Relaxed structures: Nb2W3S5Se5

Sheets with different numbers of layers were taken from layered Nb2W3S5Se5, stacked as in the bulk. Each sheet stands free in vacuum, and its atoms and in-plane lattice relaxed.

A sheet of Nb2W3S5Se5 (Cm), 1 layer, relaxed in PBE+D3(BJ):
15
Lattice="3.2844 0 0 -1.6422 14.1919 0 0 0 16.4976" pbc="T T F"
Se 1.642 10.467 6.45
Se 0 13.327 6.574
S 1.642 4.635 6.712
S 0 7.495 6.75
S 0 1.915 6.786
Nb 1.642 8.623 8.228
W 0 11.356 8.197
W 0 0.042 8.285
W 1.642 2.821 8.315
Nb 0 5.558 8.285
S 1.642 10.493 9.755
S 1.642 4.665 9.875
Se 0 13.222 9.934
Se 0 1.886 10.024
Se 0 7.566 9.959

A sheet of Nb2W3S5Se5 (Cm), 2 layers, relaxed in PBE+D3(BJ):
30
Lattice="3.2861 0 0 -1.6431 14.1888 0 0 0 22.6297" pbc="T T F"
Se 1.643 10.468 6.47
Se 0 13.341 6.562
S 1.643 4.675 6.724
S 0 1.955 6.775
S 0 7.519 6.769
W 0 11.379 8.202
W 0 0.076 8.264
W 1.643 2.853 8.313
Nb 0 5.582 8.307
Nb 1.643 8.616 8.257
S 1.643 10.511 9.748
S 1.643 4.682 9.888
Se 0 13.259 9.898
Se 0 1.916 10.005
Se 0 7.583 9.988
Se 0 11.245 12.617
Se 1.643 14.108 12.733
S 0 5.452 12.816
S 1.643 2.718 12.906
S 1.643 8.315 12.881
W 1.643 12.149 14.344
W 1.643 0.849 14.41
W 0 3.634 14.414
Nb 1.643 6.365 14.389
Nb 0 9.396 14.376
S 0 11.282 15.9
S 0 5.471 15.98
Se 1.643 2.71 16.131
Se 1.643 8.349 16.105
Se 1.643 14.032 16.067
